Relaxed structures: InAuS3

In InAuS3, every In atom was replaced by Ga, Y or Sb. Each began in the structure of InAuS3, and the atoms and the lattice relaxed within its symmetry.

YAuS3 (C2/c), relaxed in PBE:
{"group": "C2/c", "cell": {"a": 5.313, "b": 12.105, "c": 7.646, "beta": 105.89}, "sites": [["Au", "4b", 0, 0.5, 0], ["S", "4e", 0, 0.3812, 0.75], ["S", "8f", 0.1918, 0.1191, 0.5853], ["Y", "4e", 0, 0.2092, 0.25]]}

GaAuS3 (C2/c), held on the lattice of InAuS3, relaxed in PBE:
{"group": "C2/c", "cell": {"a": 5.443, "b": 12.118, "c": 7.412, "beta": 109.41}, "sites": [["Au", "4b", 0, 0.5, 0], ["Ga", "4e", 0, 0.2202, 0.25], ["S", "4e", 0, 0.3756, 0.75], ["S", "8f", 0.1963, 0.124, 0.5606]]}
